Relaxed structures: CaLaPdCu

In CaLaPdCu, one La atom in 6 was replaced by Y, Ba or Ce. All runs used one cell of 24 atoms, in which the atoms and the lattice relaxed.

CaLaPdCu (Amm2), relaxed in PBEsol:
{"group": "Amm2", "cell": {"a": 4.365, "b": 3.969, "c": 10.874}, "sites": [["Ca", "2a", 0, 0, 0.0003], ["Cu", "2b", 0.5, 0, 0.4318], ["La", "2b", 0.5, 0, 0.7235], ["Pd", "2a", 0, 0, 0.2864]]}

Y substituting for La in CaLaPdCu (Amm2), 1 in 6, relaxed in r2SCAN:
{"group": "Imm2", "cell": {"a": 8.8, "b": 12.044, "c": 10.949}, "sites": [["Ca", "4c", 0.2488, 0.5, 0.7485], ["Ca", "8e", 0.2486, 0.3345, 0.2511], ["Cu", "2a", 0, 0, 0.6797], ["Cu", "2b", 0, 0.5, 0.1873], ["Cu", "4d", 0, 0.1667, 0.1807], ["Cu", "4d", 0, 0.3367, 0.6786], ["La", "2a", 0, 0, 0.9728], ["La", "4d", 0, 0.1691, 0.4732], ["La", "4d", 0, 0.3335, 0.9744], ["Pd", "4c", 0.2492, 0.5, 0.0368], ["Pd", "8e", 0.2476, 0.3367, 0.5371], ["Y", "2b", 0, 0.5, 0.4744]]}

Y substituting for La in CaLaPdCu (Amm2), 1 in 6, relaxed in PBEsol:
{"group": "Imm2", "cell": {"a": 8.702, "b": 11.84, "c": 10.837}, "sites": [["Ca", "4c", 0.2488, 0.5, 0.7495], ["Ca", "8e", 0.2487, 0.3343, 0.2515], ["Cu", "2a", 0, 0, 0.6804], ["Cu", "2b", 0, 0.5, 0.1869], ["Cu", "4d", 0, 0.1665, 0.1815], ["Cu", "4d", 0, 0.3363, 0.6793], ["La", "2a", 0, 0, 0.9726], ["La", "4d", 0, 0.1688, 0.4732], ["La", "4d", 0, 0.3331, 0.9741], ["Pd", "4c", 0.2491, 0.5, 0.0358], ["Pd", "8e", 0.2481, 0.3366, 0.5361], ["Y", "2b", 0, 0.5, 0.4741]]}

Ba substituting for La in CaLaPdCu (Amm2), 1 in 6, relaxed in r2SCAN:
{"group": "Imm2", "cell": {"a": 8.844, "b": 12.254, "c": 11.047}, "sites": [["Ba", "2b", 0, 0.5, 0.0363], ["Ca", "4c", 0.2484, 0.5, 0.7513], ["Ca", "8e", 0.2478, 0.167, 0.7511], ["Cu", "2a", 0, 0, 0.8158], ["Cu", "2b", 0, 0.5, 0.3323], ["Cu", "4d", 0, 0.1679, 0.315], ["Cu", "4d", 0, 0.3273, 0.819], ["La", "2a", 0, 0, 0.5224], ["La", "4d", 0, 0.1628, 0.0276], ["La", "4d", 0, 0.3321, 0.5278], ["Pd", "4c", 0.2474, 0, 0.9623], ["Pd", "8e", 0.2439, 0.1734, 0.4579]]}

Ba substituting for La in CaLaPdCu (Amm2), 1 in 6, relaxed in PBEsol:
{"group": "Imm2", "cell": {"a": 8.74, "b": 12.034, "c": 10.92}, "sites": [["Ba", "2b", 0, 0.5, 0.4642], ["Ca", "4c", 0.2485, 0.5, 0.749], ["Ca", "8e", 0.2481, 0.1666, 0.75], ["Cu", "2a", 0, 0, 0.6845], ["Cu", "2b", 0, 0.5, 0.1693], ["Cu", "4d", 0, 0.1681, 0.1853], ["Cu", "4d", 0, 0.3274, 0.6814], ["La", "2a", 0, 0, 0.9775], ["La", "4d", 0, 0.1633, 0.4726], ["La", "4d", 0, 0.3326, 0.9719], ["Pd", "4c", 0.2475, 0, 0.5362], ["Pd", "8e", 0.2442, 0.1735, 0.0408]]}
